Relaxed structures: Ca2Sn2Se3Te3

In Ca2Sn2Se3Te3, every Ca atom was replaced by Mg, Sr or Ba. Each began in the structure of Ca2Sn2Se3Te3, and the atoms and the lattice relaxed within its symmetry.

Sr2Sn2Se3Te3 (Cm), held on the lattice of Ca2Sn2Se3Te3, relaxed in PBEsol (GPAW):
{"group": "Cm", "cell": {"a": 16.495, "b": 5.112, "c": 7.06, "beta": 97.82}, "sites": [["Se", "2a", 0.18, 0, 0.8599], ["Se", "2a", 0.3038, 0, 0.7065], ["Se", "2a", 0.3314, 0.5, 0.1462], ["Sn", "2a", 0.099, 0.5, 0.8942], ["Sn", "2a", 0.4035, 0, 0.0795], ["Sr", "2a", 0.1133, 0, 0.4401], ["Sr", "2a", 0.3741, 0.5, 0.5873], ["Te", "2a", 0.0054, 0, 0.9959], ["Te", "2a", 0.1956, 0.5, 0.2945], ["Te", "2a", 0.4939, 0, 0.4959]]}
